Relaxed structures: Au5CuSn6

One point defect at a time was put into Au5CuSn6: Sn vacancy (site 1 of 3); Sn vacancy (site 3 of 3); Au vacancy (site 2 of 3). The perfect cell has 36 atoms. Its lattice was held, and the atoms relaxed.

A neutral Sn vacancy (site 1 of 3) in Au5CuSn6 (P-3m1), 36-atom cell, relaxed in PBEsol:
{"group": "P31m", "cell": {"a": 7.453, "c": 16.298}, "sites": [["Au", "3c", 0, 0.3295, 0.8295], ["Au", "3c", 0, 0.3307, 0.1728], ["Au", "3c", 0, 0.332, 0.657], ["Au", "3c", 0, 0.3348, 0.3413], ["Au", "3c", 0, 0.3417, 0.0012], ["Cu", "3c", 0, 0.3387, 0.4992], ["Sn", "1a", 0, 0, 0.5701], ["Sn", "1a", 0, 0, 0.9201], ["Sn", "2b", "1/3", "2/3", 0.2558], ["Sn", "2b", "1/3", "2/3", 0.5707], ["Sn", "2b", "1/3", "2/3", 0.9145], ["Sn", "3c", 0, 0.6652, 0.7437], ["Sn", "3c", 0, 0.6732, 0.4246], ["Sn", "3c", 0, 0.6732, 0.088]]}

A neutral Sn vacancy (site 3 of 3) in Au5CuSn6 (P-3m1), 36-atom cell, relaxed in PBEsol:
{"group": "P31m", "cell": {"a": 7.453, "c": 16.298}, "sites": [["Au", "3c", 0, 0.3303, 0.1716], ["Au", "3c", 0, 0.3308, 0.9996], ["Au", "3c", 0, 0.3342, 0.656], ["Au", "3c", 0, 0.3409, 0.3434], ["Au", "3c", 0, 0.3412, 0.828], ["Cu", "3c", 0, 0.3388, 0.5002], ["Sn", "1a", 0, 0, 0.2613], ["Sn", "1a", 0, 0, 0.9104], ["Sn", "2b", "1/3", "2/3", 0.2574], ["Sn", "2b", "1/3", "2/3", 0.5734], ["Sn", "2b", "1/3", "2/3", 0.9141], ["Sn", "3c", 0, 0.665, 0.0855], ["Sn", "3c", 0, 0.6739, 0.4297], ["Sn", "3c", 0, 0.6746, 0.7411]]}

A neutral Au vacancy (site 2 of 3) in Au5CuSn6 (P-3m1), 36-atom cell, relaxed in PBEsol:
{"group": "P-31m", "cell": {"a": 7.453, "c": 16.298}, "sites": [["Au", "2c", "1/3", "2/3", 0], ["Au", "2e", 0, 0, 0.1631], ["Au", "2e", 0, 0, 0.3405], ["Au", "4h", "1/3", "2/3", 0.1697], ["Au", "4h", "1/3", "2/3", 0.3416], ["Cu", "1b", 0, 0, 0.5], ["Cu", "2d", "1/3", "2/3", 0.5], ["Sn", "6k", 0, 0.3206, 0.0812], ["Sn", "6k", 0, 0.3314, 0.7464], ["Sn", "6k", 0, 0.3328, 0.4268]]}
